Relaxed structures: CuP2

Films of CuP2 with (001) faces were cut to different thicknesses. Each has the bulk's composition, and bare surfaces. The in-plane lattice was held at the bulk's, and all atoms relaxed.

CuP2 (P21/c), relaxed in PBE (GPAW):
{"group": "P2_1/c", "cell": {"a": 5.827, "b": 4.846, "c": 7.569, "beta": 112.61}, "sites": [["Cu", "4e", 0.1476, 0.5368, 0.4195], ["P", "4e", 0.2459, 0.2223, 0.699], ["P", "4e", 0.4065, 0.6154, 0.0805]]}
